Relaxed structures: TaNbCrN3

In TaNbCrN3, every Ta atom was replaced by Zr, Mo or W. Each began in the structure of TaNbCrN3, and the atoms and the lattice relaxed within its symmetry.

TaNbCrN3 (Imm2), spin-polarized, unstable to distortion according to a learned potential, relaxed in PBEsol (VASP):
{"group": "Imm2", "cell": {"a": 3.049, "b": 4.286, "c": 9.105}, "sites": [["Cr", "2b", 0, 0.5, 0.3293], ["N", "2a", 0, 0, 0.3379], ["N", "2a", 0, 0, 0.6799], ["N", "2a", 0, 0, 0.984], ["Nb", "2b", 0, 0.5, 0.6625], ["Ta", "2b", 0, 0.5, 0.0063]]}

ZrNbCrN3 (Imm2), held on the lattice of TaNbCrN3, spin-polarized, relaxed in PBEsol (VASP):
{"group": "Imm2", "cell": {"a": 3.049, "b": 4.286, "c": 9.107}, "sites": [["Cr", "2b", 0, 0.5, 0.332], ["N", "2a", 0, 0, 0.3301], ["N", "2a", 0, 0, 0.6806], ["N", "2a", 0, 0, 0.9892], ["Nb", "2b", 0, 0.5, 0.6688], ["Zr", "2b", 0, 0.5, 0.9993]]}
